Relaxed structures: PbGeCO

In PbGeCO, every Pb atom was replaced by Sr or Sn. Each began in the structure of PbGeCO, and the atoms and the lattice relaxed within its symmetry.

SnGeCO (R3m), held on the lattice of PbGeCO, relaxed in PBEsol (VASP):
{"group": "R3m", "cell": {"a": 3.77, "c": 15.392}, "sites": [["C", "3a", 0, 0, 0.1227], ["Ge", "3a", 0, 0, 0.9896], ["O", "3a", 0, 0, 0.6391], ["Sn", "3a", 0, 0, 0.4986]]}
